Computed properties of MgGeO3 (P21/m)

The starting structure is a calculated one from the Alexandria database (agm003707071).

How was it computed?
The geometry is from HSE06+D3 (VASP, 520 eV cutoff) under symmetry constraints. Values from r2SCAN+D3(BJ) (our DFT code) and the machine-learned potential SevenNet-0+D3(BJ) follow a separate relaxation.

Computing times, on virtual CPUs of a shared AMD EPYC server
Method | k-points | One run
HSE06+D3 (VASP) | 2×4×2 | not given
r2SCAN+D3(BJ) (our DFT code) | 5×8×4 | 37 s on 1 CPU
mBJ (VASP) | 5×8×4 | not given
LMBJ (VASP) | 5×8×4 | not given
HISS (our DFT code) | 3×5×2 | 40 s on 1 CPU
HSE06+BSE (VASP) | 6×11×5 | not given
SevenNet-0+D3(BJ) | n/a | under 1 s on 1 CPU
One run is the wall time to compute the 10-atom cell from scratch, at fixed geometry with those k-points, plus any analysis of its bands, orbitals and charges, which differs between methods. Semilocal runs correct the energies, forces and stresses of HSE06+D3 (VASP) for a coarse k-mesh, and a single run's time leaves them out. The time of a method with +BSE in its name includes its semilocal bands and screening, but not the run whose gap it borrows.

HSE06+D3 (VASP): In tests on layered crystals, this functional mostly had a layer's own lattice within 1%, but put the layers 2 to 3% too far apart. The HSE06+D3 k-mesh is coarse, which can put its gap about 0.1 eV off.

Where are the atoms?
The crystal is monoclinic (P21/m). Its primitive cell in extended XYZ format, in Å:
10
Lattice="5.5206 0 0.0354 0 2.9739 0 -1.0711 0 7.3871" pbc="T T T"
O -0.499 2.23 6.349
O 4.948 0.743 1.073
O 2.355 2.23 6.036
O 2.094 0.743 1.387
O 3.746 2.23 3.16
O 0.703 0.743 4.262
Mg 0.874 2.23 0.995
Mg 3.576 0.743 6.428
Ge 0.844 2.23 5.221
Ge 3.605 0.743 2.201

What does the calculation predict?
Band gap (eV): HSE06+D3 gives 5.21, r2SCAN+D3(BJ) gives 3.93
Formation energy (eV/atom): r2SCAN+D3(BJ) gives −2.329, SevenNet-0+D3(BJ) gives −2.211
Volume per atom (Å³): HSE06+D3 gives 12.14, r2SCAN+D3(BJ) gives 11.88, SevenNet-0+D3(BJ) gives 12.14
Bulk modulus (GPa): SevenNet-0+D3(BJ) gives 58

In HSE06+D3 the gap is indirect; the conduction edge is mainly O s and Ge s. Local-orbital LDA in the program CP2K has no result, as its relaxation didn't settle in 14 steps. Excitons were added by the Bethe-Salpeter equation (HSE06+BSE, in VASP), on r2SCAN bands moved rigidly to the gap of HSE06+D3. In tests, such excitons' binding energies lay 10 to 90% above those of published calculations. The ions are held still. In a polar crystal their screening weakens the real binding, at times severalfold if it is well under 1 eV. The equation's k-mesh and limited bands can put its refractive index 5% off, or 10% near the absorption edge. HSE06's gap is often 1 to 3 eV too narrow in a wide-gap crystal, and about 1 eV in a thin film, which puts the excitons too low by as much, and an index up to 15% too high. In HSE06+BSE, the lowest direct exciton's binding energy is 0.87 eV, the lowest bright exciton's energy is 4.54 eV and the mean refractive index at 589 nm is 1.75. The binding energy counts from the smallest direct gap, and that exciton is bright.

What has been measured?
A sample of this composition has been made, with a cell that fits R-3 (Hunt et al., 2020).

What is known of its stability?
At 0 K, HSE06+D3 finds no imaginary vibration at the zone centre.